Relaxed structures: Zr2N

A uniaxial stress strained Zr2N along [001]. Positive strain is tensile. The atoms and the rest of the lattice relaxed, so that the only stress is the imposed one.

Zr2N (P42/mnm), +1.2% uniaxial strain along [001], relaxed in r2SCAN (VASP):
{"group": "P4_2/mnm", "cell": {"a": 5.401, "c": 3.344}, "sites": [["N", "2a", 0, 0, 0], ["Zr", "4f", 0.2037, 0.7963, 0.5]]}

Zr2N (P42/mnm), +1.2% uniaxial strain along [001], relaxed in PBEsol (VASP):
{"group": "P4_2/mnm", "cell": {"a": 5.355, "c": 3.315}, "sites": [["N", "2a", 0, 0, 0], ["Zr", "4f", 0.2039, 0.7961, 0.5]]}

Zr2N (P42/mnm), +2.4% uniaxial strain along [001], relaxed in r2SCAN (VASP):
{"group": "P4_2/mnm", "cell": {"a": 5.386, "c": 3.383}, "sites": [["N", "2a", 0, 0, 0], ["Zr", "4f", 0.204, 0.796, 0.5]]}

Zr2N (P42/mnm), +2.4% uniaxial strain along [001], relaxed in PBEsol (VASP):
{"group": "P4_2/mnm", "cell": {"a": 5.34, "c": 3.354}, "sites": [["N", "2a", 0, 0, 0], ["Zr", "4f", 0.2041, 0.7959, 0.5]]}

Zr2N (P42/mnm), +3.6% uniaxial strain along [001], relaxed in r2SCAN (VASP):
{"group": "P4_2/mnm", "cell": {"a": 5.372, "c": 3.423}, "sites": [["N", "2a", 0, 0, 0], ["Zr", "4f", 0.2044, 0.7956, 0.5]]}

Zr2N (P42/mnm), +3.6% uniaxial strain along [001], relaxed in PBEsol (VASP):
{"group": "P4_2/mnm", "cell": {"a": 5.325, "c": 3.394}, "sites": [["N", "2a", 0, 0, 0], ["Zr", "4f", 0.2043, 0.7957, 0.5]]}

Zr2N (P42/mnm), +3.6% uniaxial strain along [001], other dimensions held, relaxed in r2SCAN (VASP):
{"group": "P4_2/mnm", "cell": {"a": 5.416, "c": 3.423}, "sites": [["N", "2a", 0, 0, 0], ["Zr", "4f", 0.204, 0.796, 0.5]]}

Zr2N (P42/mnm), +3.6% uniaxial strain along [001], other dimensions held, relaxed in PBEsol (VASP):
{"group": "P4_2/mnm", "cell": {"a": 5.371, "c": 3.394}, "sites": [["N", "2a", 0, 0, 0], ["Zr", "4f", 0.204, 0.796, 0.5]]}
